Computed properties of Ni4PdIn5 (Cm)

This crystal was modelled from PdIn (Pm-3m) by relaxing it anew from a structure of space group C2/m, then replacing 80% of the Pd by Ni in an ordered pattern.

We optimised the atoms and lattice with plane-wave r2SCAN, keeping the symmetry. For comparison we relaxed it with the hybrid HSE06 and PBEsol.

Computing times, on virtual CPUs of a shared AMD EPYC server
Method | k-points | One run
r2SCAN | 8×8×5 | 4.6 min on 1 CPU
PBEsol | 8×8×5 | 3.1 min on 1 CPU
r2SCAN+rVV10 | 8×8×5 | 99 s on 2 CPUs
HSE06 | 8×8×5 | 2.7 min on 12 CPUs
HSE03 | 8×8×5 | 2.8 min on 12 CPUs
PBEsol+DMFT (w2dynamics) | 8×8×8 | not given
One run is the wall time to compute the 10-atom cell from scratch, at fixed geometry with those k-points, plus any analysis of its bands, orbitals and charges, which differs between methods. DMFT's k-points and times are for primitive cells, which can have fewer atoms, and one run covers its bands and all the iterations of its loop.

The properties listed below are for a state with no moment on Ni. HSE06 tends to make a metal's bands too wide and its moments too large, so a GGA is often nearer to measurement. The density of states is a broadened average over interpolated bands, and can be 20% or more from the value at the Fermi level itself.

Property | Method and value
Formation energy (eV/atom) | r2SCAN gives −0.237, HSE06 gives −0.288, PBEsol gives −0.236
Volume per atom (Å³) | r2SCAN gives 16.49, HSE06 gives 16.52, PBEsol gives 16.22
Bulk modulus (GPa) | PBEsol gives 126
Density of states within 0.4 eV of E_F (states/eV per atom) | r2SCAN gives 0.48, HSE06 gives 0.36, PBEsol gives 0.51
Shear modulus (GPa) | PBEsol gives 50
Debye temperature from elasticity (K) | PBEsol gives 305

It has no band gap in r2SCAN, and the states at the Fermi level are mainly Ni d and In p. It has none in HSE06 or HSE03 either. Dynamical mean-field theory (PBEsol+DMFT in w2dynamics; U = 8.5 eV and J = 0.93 eV on Ni d) describes the paramagnet at 600 K. Such results depend on U and J. The paramagnet is a Fermi liquid. It has a mass enhancement of 1.3 and no large unscreened d moment.

At 0 K, PBEsol finds no imaginary vibration at the zone centre. Its r2SCAN energy of mixing from PdIn and NiIn in the C2/m structure is +14 meV/atom.

The crystal is monoclinic (Cm). Its primitive cell in extended XYZ format, in Å:
10
Lattice="6.3147 -2.1669 -0.0977 6.3147 2.1669 -0.0977 -3.9646 0 6.0853" pbc="T T T"
Ni 8.661 0 5.84
Ni 9.022 0 3.195
Ni 2.131 0 1.661
Ni 6.583 0 4.261
Pd -0.383 0 2.691
In 4.3 0 2.989
In -1.497 0 5.188
In 10.11 0 0.724
In 1.721 0 4.543
In 7.008 0 1.303